Computed properties of LaC6 (P63/mmc)

LaC6 was built from YbC6 (P63/mmc) by replacing Yb by La.

We optimised the atoms and lattice with plane-wave PBEsol in our DFT code, keeping the symmetry. For comparison we relaxed it with the machine-learned potential MACE-MPA-0.

Computing times, on virtual CPUs of a shared Intel Xeon (Granite Rapids) server
Method | k-points | One run
PBEsol (our DFT code) | 9×9×4 | 50 s on 1 CPU
LAK (VASP) | 9×9×4 | not given
MACE-MPA-0 | n/a | under 1 s on 1 CPU
One run is the wall time to compute the 14-atom cell from scratch, at fixed geometry with those k-points, plus any analysis of its bands, orbitals and charges, which differs between methods.

A machine-learned potential finds that this structure, once disturbed, distorts and gains at least 11 meV per atom. The density of states is a broadened average over interpolated bands, and can be 20% or more from the value at the Fermi level itself. The formation energy's elemental references include diamond-cubic C.

The crystal is hexagonal (P63/mmc). Its primitive cell in POSCAR format:
LaC6
1.0
4.3191 0 0
-2.1595 3.7404 0
0 0 9.4698
C La
12 2
Direct
0.6664 0.6664 0
0.3336 0 0
0 0.3336 0
0.3336 0.3336 0
0 0.6664 0
0.6664 0 0
0.3336 0.3336 0.5
0.6664 0 0.5
0 0.6664 0.5
0.6664 0.6664 0.5
0 0.3336 0.5
0.3336 0 0.5
0.6667 0.3333 0.75
0.3333 0.6667 0.25

Property | PBEsol | MACE-MPA-0
Formation energy (eV/atom) | −0.187 | −0.130
Volume per atom (Å³) | 10.93 | 10.82
Bulk modulus (GPa) | n/a | 206
Density of states within 0.4 eV of E_F (states/eV per atom) | 0.22 | n/a
Highest phonon at Γ (cm⁻¹) | 1537 | 1174

It has no band gap in PBEsol, and the states at the Fermi level are mainly La d and C p.

At 0 K, PBEsol finds no imaginary vibration at the zone centre, though MACE-MPA-0 finds it unstable, with imaginary vibration in a supercell of 56 atoms (down to 70i cm⁻¹).